Computed properties of PbSi5C6 (Cm)

The starting structure is that of SiC (F-43m), with 1/6 of the Si replaced by Pb in one ordered arrangement.

VASP relaxed the cell in PBEsol, with PBE PAW potentials (C, Si, Pb_d), a 520 eV cutoff, Gaussian smearing of 0.02 eV. That geometry also served for the hybrid HSE06@PBE (GPAW). A copy was also relaxed with the machine-learned potential PET-OMAD-S+D3(BJ).

Computing times, on virtual CPUs of a shared server
Method | k-points | One run
PBEsol (VASP) | 8×5×8 | not given
GLLB-SC (GPAW) | 8×5×8 | 6.9 min on 2 CPUs
HSE06@PBE (GPAW) | 4×3×4 | 8.2 min on 2 CPUs
PET-OMAD-S+D3(BJ) | n/a | under 1 s on 1 CPU
One run is the wall time to compute the 12-atom cell from scratch, at fixed geometry with those k-points, plus any analysis of its bands, orbitals and charges, which differs between methods.

The HSE06@PBE k-mesh misses a band edge, which was reached by a step of 0.41 eV along the PBEsol bands. Spin-orbit coupling is left out of the properties listed below, though the crystal holds Pb. The formation energy's elemental references include diamond-cubic C.

The crystal is monoclinic (Cm). Its primitive cell in extended XYZ format, in Å:
12
Lattice="0 -3.1792 0 1.8427 0 -5.2068 6.4585 1.5896 5.21" pbc="T T T"
C 8.274 -1.59 0.02
C 4.553 0 3.552
C 2.046 -1.59 1.484
C 0.95 -1.59 -2.608
C 5.214 -1.59 0.863
C 2.927 0 -0.721
Si 5.59 0 1.949
Si 3.342 -1.59 0.213
Si 1.186 0 -1.496
Si 6.521 -1.59 -0.608
Si 2.111 -1.59 -4.161
Pb 4.324 0 -2.374

Property | Method and value
Band gap (eV) | PBEsol gives 0.56, HSE06@PBE gives 1.47
Formation energy (eV/atom) | PBEsol gives 0.135, PET-OMAD-S+D3(BJ) gives 0.112
Volume per atom (Å³) | PBEsol gives 11.45, PET-OMAD-S+D3(BJ) gives 11.26
Bulk modulus (GPa) | PET-OMAD-S+D3(BJ) gives 196

In PBEsol the gap is indirect; the valence edge is mainly C p.

At 0 K, PET-OMAD-S+D3(BJ) finds no imaginary vibration in a supercell of 48 atoms. In PBEsol it is unstable against its elements.